Hexagonal Ba3LuV2O9 from first principles

The starting structure is that of Ba3LuRu2O9 (P63/mmc), with Ru replaced by V. With the Lu_3 pseudopotential, Lu's bonds to O and F come out up to about 1% shorter than in all-electron runs with the same functional, and volumes up to 4% smaller.

VASP relaxed the atoms and the lattice in PBE+U, with PBE PAW potentials (O, V_pv, Ba_sv_GW, Lu_3), a 520 eV cutoff, Gaussian smearing of 0.05 eV, U = 3.25 eV on V d and 5×5×2 k-points along the computed cell's own vectors. r2SCAN was run once at that geometry, with no U, from the same starting spins. The spins are collinear and spin–orbit coupling is left out, so no moment has an orbital part. An atom's moment is the part within a sphere round it, so the atoms' moments needn't add up to the cell's. In a test, a search of spin orders like the one below ended with antiparallel spins for three in four known antiferromagnets, and with parallel ones for seven in eight ferromagnets.

Computing times, on virtual CPUs of a shared server
Method | k-points | Work | Runs | Total CPU time
PBE+U (VASP) | 5×5×2 | 1 cell of 30 atoms, relaxed | 5 | 5.4 h
r2SCAN (VASP) | 5×5×2 | 1 cell of 30 atoms, fixed geometry | 1 | 1.8 h
A total includes any relaxation, mostly from another method's geometry, and further runs for band edges, spin states, other properties or references, whose cells and meshes can differ.

The PBE+U formation energy is against the pure elements, each relaxed by the same method but with no U on V. It includes the fitted corrections of Wang et al. (2021) that the Materials Project uses: −0.687 eV for each O and −1.700 eV for each V. In a test on known compounds, such values lay typically 0.05 eV per atom from measured enthalpies, and over 0.18 in one case of ten. It doesn't show whether the crystal is stable against other compounds.

The crystal is hexagonal (P63/mmc). Its 30-atom cell in JSON:
{"lattice_angstrom": [[5.866, 0.0, 0.0], [-2.933, 5.0801, 0.0], [0.0, 0.0, 14.2189]], "species": ["O", "O", "O", "O", "O", "O", "O", "O", "O", "O", "O", "O", "O", "O", "O", "O", "O", "O", "V", "V", "V", "V", "Ba", "Ba", "Ba", "Ba", "Ba", "Ba", "Lu", "Lu"], "fractional": [[0.3517, 0.1759, 0.9111], [0.1759, 0.8241, 0.4111], [0.8241, 0.1759, 0.9111], [0.1759, 0.3517, 0.4111], [0.1759, 0.8241, 0.0889], [0.8241, 0.1759, 0.5889], [0.0321, 0.516, 0.25], [0.484, 0.9679, 0.25], [0.516, 0.484, 0.75], [0.1759, 0.3517, 0.0889], [0.6483, 0.8241, 0.0889], [0.6483, 0.8241, 0.4111], [0.3517, 0.1759, 0.5889], [0.8241, 0.6483, 0.9111], [0.8241, 0.6483, 0.5889], [0.9679, 0.484, 0.75], [0.516, 0.0321, 0.75], [0.484, 0.516, 0.25], [0.3333, 0.6667, 0.1589], [0.6667, 0.3333, 0.6589], [0.6667, 0.3333, 0.8411], [0.3333, 0.6667, 0.3411], [0.6667, 0.3333, 0.4001], [0.3333, 0.6667, 0.9001], [0.6667, 0.3333, 0.0999], [0.3333, 0.6667, 0.5999], [0.0, 0.0, 0.25], [0.0, 0.0, 0.75], [0.0, 0.0, 0.0], [0.0, 0.0, 0.5]]}

Spin moments in μB, in the same order of atoms:
PBE+U: −0.01 −0.01 −0.01 −0.01 −0.01 −0.01 0.01 0.01 0.01 −0.01 −0.01 −0.01 −0.01 −0.01 −0.01 0.01 0.01 0.01 0.48 0.48 0.48 0.48 0.00 0.00 0.00 0.00 0.00 0.00 0.01 0.01
r2SCAN: −0.01 −0.01 −0.01 −0.01 −0.01 −0.01 0.01 0.01 0.01 −0.01 −0.01 −0.01 −0.01 −0.01 −0.01 0.01 0.01 0.01 0.45 0.45 0.45 0.45 0.00 0.00 0.00 0.00 0.00 0.00 0.01 0.01

Net spin moment of the 30-atom cell: PBE+U gives 2.00 μB, r2SCAN gives 2.00 μB
Formation energy: PBE+U gives −3.132 eV/atom
Volume: PBE+U gives 14.12 Å³ per atom

In PBE+U the state given has parallel spins, and a gap at the computed k-points. Its spins started with sizes of 3 μB on V. The crystal was first relaxed from a start with parallel spins, and two other patterns of signs were then tried at that geometry. The first state is the one given. The nearest other had antiparallel spins that cancel, and lay 2 meV per atom of V above it. So small a difference leaves the true order open. The relaxation kept the symmetry of the atoms and their starting spins. Any distortions of under 0.02 Å were then averaged out.